Crystal record: Cs2CaCd2Te4 (C2/m)

The starting structure is a calculated one from the Alexandria database (agm004563142).

r2SCAN: meta-GGA DFT (our DFT code), gave the structure
G0W0@r2SCAN: many-body GW (VASP), at the r2SCAN geometry
PBEsol: plane-wave DFT (our DFT code), relaxed for itself

Computing times, on virtual CPUs of a shared AMD EPYC server
Method | k-points | One run
r2SCAN (our DFT code) | 5×3×5 | 1.9 min on 1 CPU
PBEsol (our DFT code) | 5×3×5 | 71 s on 1 CPU
r2SCAN+SOC (our DFT code) | 5×3×5 | 6.1 min on 6 CPUs
DD-PBE0 (VASP) | 3×2×3 | not given
HSE06 (our DFT code) | 4×2×4 | 1.8 min on 2 CPUs
G0W0@r2SCAN (VASP) | 3×2×3 | not given
evGW0@PBEsol (VASP) | 2×1×2 | not given
One run is the wall time to compute the 9-atom cell from scratch, at fixed geometry with those k-points, plus any analysis of its bands, orbitals and charges, which differs between methods. One run of DD-PBE0 (VASP) leaves out the run for its permittivity. Semilocal runs correct the energies, forces and stresses of HSE06 (our DFT code) for a coarse k-mesh, and a single run's time leaves them out.

The G0W0@r2SCAN gap is rough, as its basis and k-mesh aren't fully converged. Spin-orbit coupling is left out of the properties listed below, though the crystal holds Te.

Property | r2SCAN | G0W0@r2SCAN | PBEsol
Band gap (eV) | 1.96 | 2.81 | 1.51
Formation energy (eV/atom) | −1.181 | n/a | −0.966
Volume per atom (Å³) | 38.83 | n/a | 36.70
Mean static permittivity | 10.6 | n/a | 11.3
Bulk modulus (GPa) | n/a | n/a | 20
Harmonic-mean electron mass (m_e) | 0.419 | n/a | n/a

In r2SCAN the valence edge is mainly Te p. The self-consistent evGW0@PBEsol in the program VASP gives a band gap of 2.49 eV. SOGGA11 in the program VASP disagrees on the volume per atom, giving 46.69 Å³. Local-orbital PBEsol+D3 in the program SIESTA disagrees on the harmonic-mean electron mass, giving 0.197 m_e.

At 0 K, r2SCAN finds no imaginary vibration at the zone centre.

data_Cs2CaCd2Te4
_symmetry_space_group_name_H-M 'C2/m'
_symmetry_Int_Tables_number 12
_cell_length_a 17.53
_cell_length_b 4.658
_cell_length_c 9.013
_cell_angle_alpha 90
_cell_angle_beta 108.22
_cell_angle_gamma 90
loop_
_atom_site_label
_atom_site_fract_x
_atom_site_fract_y
_atom_site_fract_z
Ca1 0 0 0
Cd1 0.3307 0 0.0251
Te1 0.2027 0 0.1758
Te2 0.4854 0 0.2326
Cs1 0.1261 0 0.5532

Ca has 6 Te at 3.20 to 3.41 Å.